Relaxed structures: VPd3

In VPd3, every V atom was replaced by Ti or In. Each began in the structure of VPd3, and the atoms and the lattice relaxed within its symmetry.

TiPd3 (I4/mmm), relaxed in PBEsol (VASP):
{"group": "I4/mmm", "cell": {"a": 3.874, "c": 7.746}, "sites": [["Pd", "2b", 0, 0, 0.5], ["Pd", "4d", 0, 0.5, 0.25], ["Ti", "2a", 0, 0, 0]]}

TiPd3 (I4/mmm), held on the lattice of VPd3, relaxed in PBEsol (VASP):
{"group": "I4/mmm", "cell": {"a": 3.814, "c": 7.703}, "sites": [["Pd", "2b", 0, 0, 0.5], ["Pd", "4d", 0, 0.5, 0.25], ["Ti", "2a", 0, 0, 0]]}
